Relaxed structures: ZnGePAs

One point defect at a time was put into ZnGePAs: P vacancy; Zn interstitial. The perfect cell has 28 atoms. Its lattice was held, and the atoms relaxed.

A neutral P vacancy in ZnGePAs (R3m), 28-atom cell, relaxed in PBE (VASP):
{"group": "R3", "cell": {"a": 10.562, "c": 19.362}, "sites": [["As", "3a", 0, 0, 0.9431], ["As", "9b", 0.0467, 0.244, 0.6074], ["As", "9b", 0.1392, 0.7107, 0.95], ["Ge", "3a", 0, 0, 0.0674], ["Ge", "9b", 0.0451, 0.2367, 0.7337], ["Ge", "9b", 0.1605, 0.7114, 0.0774], ["P", "9b", 0.0452, 0.2345, 0.1132], ["P", "9b", 0.1387, 0.709, 0.4453], ["Zn", "3a", 0, 0, 0.5898], ["Zn", "9b", 0.0413, 0.2264, 0.237], ["Zn", "9b", 0.1417, 0.7105, 0.5693]]}

A neutral Zn interstitial in ZnGePAs (R3m), 28-atom cell, relaxed in PBE (VASP):
{"group": "R3", "cell": {"a": 10.562, "c": 19.362}, "sites": [["As", "3a", 0, 0, 0.2284], ["As", "9b", 0.0483, 0.2353, 0.8905], ["As", "9b", 0.1324, 0.7148, 0.2274], ["Ge", "3a", 0, 0, 0.3522], ["Ge", "9b", 0.0445, 0.2351, 0.0153], ["Ge", "9b", 0.1324, 0.7192, 0.3548], ["P", "3a", 0, 0, 0.723], ["P", "9b", 0.0384, 0.2288, 0.3995], ["P", "9b", 0.1446, 0.7071, 0.7303], ["Zn", "3a", 0, 0, 0.5928], ["Zn", "3a", 0, 0, 0.8512], ["Zn", "9b", 0.0458, 0.2418, 0.5237], ["Zn", "9b", 0.1559, 0.723, 0.853]]}
